Relaxed structures: ZrTiZn4

In ZrTiZn4, one Zn atom in 16 was replaced by Li, Ni or In. All runs used one cell of 24 atoms, in which the atoms and the lattice relaxed.

ZrTiZn4 (F-43m), spin-polarized, relaxed in HSE06:
{"group": "F-43m", "cell": {"a": 7.279}, "sites": [["Ti", "4d", 0.25, 0.25, 0.75], ["Zn", "16e", 0.125, 0.125, 0.375], ["Zr", "4a", 0, 0, 0]]}

Li substituting for Zn in ZrTiZn4 (F-43m), 1 in 16, spin-polarized, relaxed in r2SCAN:
{"group": "R3m", "cell": {"a": 10.235, "c": 12.461}, "sites": [["Li", "3a", 0, 0, 0.6241], ["Ti", "3a", 0, 0, 0.2502], ["Ti", "9b", 0.1689, 0.3378, 0.5829], ["Zn", "9b", 0.0005, 0.5002, 0.6249], ["Zn", "9b", 0.0831, 0.1661, 0.7891], ["Zn", "9b", 0.1659, 0.0829, 0.4604], ["Zn", "18c", 0.0832, 0.4161, 0.7918], ["Zr", "3a", 0, 0, 0], ["Zr", "9b", 0.0036, 0.5018, 0.0011]]}

Li substituting for Zn in ZrTiZn4 (F-43m), 1 in 16, spin-polarized, relaxed in PBEsol:
{"group": "R3m", "cell": {"a": 10.155, "c": 12.331}, "sites": [["Li", "3a", 0, 0, 0.6242], ["Ti", "3a", 0, 0, 0.2502], ["Ti", "9b", 0.1693, 0.3385, 0.5827], ["Zn", "9b", 0.0009, 0.5004, 0.6247], ["Zn", "9b", 0.0831, 0.1663, 0.7883], ["Zn", "9b", 0.1657, 0.0828, 0.4611], ["Zn", "18c", 0.0834, 0.4163, 0.7919], ["Zr", "3a", 0, 0, 0.0001], ["Zr", "9b", 0.004, 0.502, 0.0013]]}

Li substituting for Zn in ZrTiZn4 (F-43m), 1 in 16, spin-polarized, relaxed in HSE06:
{"group": "R3m", "cell": {"a": 10.316, "c": 12.556}, "sites": [["Li", "3a", 0, 0, 0.624], ["Ti", "3a", 0, 0, 0.2506], ["Ti", "9b", 0.1687, 0.3374, 0.5829], ["Zn", "9b", 0.0002, 0.5001, 0.6251], ["Zn", "9b", 0.0828, 0.1657, 0.7887], ["Zn", "9b", 0.166, 0.083, 0.4607], ["Zn", "18c", 0.0831, 0.4162, 0.7917], ["Zr", "3a", 0, 0, 0.9999], ["Zr", "9b", 0.0032, 0.5016, 0.0011]]}

Ni substituting for Zn in ZrTiZn4 (F-43m), 1 in 16, spin-polarized, relaxed in r2SCAN:
{"group": "R3m", "cell": {"a": 10.176, "c": 12.455}, "sites": [["Ni", "3a", 0, 0, 0.6248], ["Ti", "3a", 0, 0, 0.2481], ["Ti", "9b", 0.002, 0.501, 0.2506], ["Zn", "9b", 0.0826, 0.1653, 0.7889], ["Zn", "9b", 0.1644, 0.0822, 0.4616], ["Zn", "9b", 0.1671, 0.3343, 0.9584], ["Zn", "18c", 0.083, 0.4162, 0.7917], ["Zr", "3a", 0, 0, 0.0004], ["Zr", "9b", 0.1694, 0.3388, 0.3327]]}

Ni substituting for Zn in ZrTiZn4 (F-43m), 1 in 16, spin-polarized, relaxed in PBEsol:
{"group": "R3m", "cell": {"a": 10.089, "c": 12.363}, "sites": [["Ni", "3a", 0, 0, 0.6251], ["Ti", "3a", 0, 0, 0.2484], ["Ti", "9b", 0.0028, 0.5014, 0.2506], ["Zn", "9b", 0.0827, 0.1654, 0.7891], ["Zn", "9b", 0.1646, 0.0823, 0.4616], ["Zn", "9b", 0.1671, 0.3341, 0.9582], ["Zn", "18c", 0.0828, 0.4159, 0.7916], ["Zr", "3a", 0, 0, 0.0003], ["Zr", "9b", 0.169, 0.3379, 0.3326]]}

Ni substituting for Zn in ZrTiZn4 (F-43m), 1 in 16, spin-polarized, relaxed in HSE06:
{"group": "R3m", "cell": {"a": 10.261, "c": 12.557}, "sites": [["Ni", "3a", 0, 0, 0.6247], ["Ti", "3a", 0, 0, 0.2486], ["Ti", "9b", 0.0011, 0.5005, 0.2506], ["Zn", "9b", 0.0825, 0.165, 0.7887], ["Zn", "9b", 0.1644, 0.0822, 0.4619], ["Zn", "9b", 0.1673, 0.3347, 0.9587], ["Zn", "18c", 0.0833, 0.4166, 0.7916], ["Zr", "3a", 0, 0, 0.9996], ["Zr", "9b", 0.1705, 0.341, 0.3326]]}

In substituting for Zn in ZrTiZn4 (F-43m), 1 in 16, spin-polarized, relaxed in r2SCAN:
{"group": "R3m", "cell": {"a": 10.265, "c": 12.678}, "sites": [["In", "3a", 0, 0, 0.6245], ["Ti", "3a", 0, 0, 0.2498], ["Ti", "9b", 0.1678, 0.3355, 0.5832], ["Zn", "9b", 0.0004, 0.5002, 0.6249], ["Zn", "9b", 0.0845, 0.1691, 0.7986], ["Zn", "9b", 0.1695, 0.0848, 0.4518], ["Zn", "18c", 0.084, 0.417, 0.7917], ["Zr", "3a", 0, 0, 0.0011], ["Zr", "9b", 0.0031, 0.5016, 0.9996]]}

In substituting for Zn in ZrTiZn4 (F-43m), 1 in 16, spin-polarized, relaxed in PBEsol:
{"group": "R3m", "cell": {"a": 10.164, "c": 12.587}, "sites": [["In", "3a", 0, 0, 0.6245], ["Ti", "3a", 0, 0, 0.2494], ["Ti", "9b", 0.168, 0.3361, 0.5834], ["Zn", "9b", 0.0008, 0.5004, 0.6248], ["Zn", "9b", 0.0843, 0.1686, 0.7988], ["Zn", "9b", 0.169, 0.0845, 0.4519], ["Zn", "18c", 0.0835, 0.4163, 0.7917], ["Zr", "3a", 0, 0, 0.002], ["Zr", "9b", 0.004, 0.502, 0.999]]}

In substituting for Zn in ZrTiZn4 (F-43m), 1 in 16, spin-polarized, relaxed in HSE06:
{"group": "R3m", "cell": {"a": 10.339, "c": 12.768}, "sites": [["In", "3a", 0, 0, 0.6247], ["Ti", "3a", 0, 0, 0.2497], ["Ti", "9b", 0.1674, 0.3348, 0.5832], ["Zn", "9b", 0.0003, 0.5001, 0.6251], ["Zn", "9b", 0.0843, 0.1685, 0.7982], ["Zn", "9b", 0.1693, 0.0847, 0.4521], ["Zn", "18c", 0, 0.2495, 0.125], ["Zr", "3a", 0, 0, 0.0007], ["Zr", "9b", 0.0025, 0.5012, 0.9997]]}
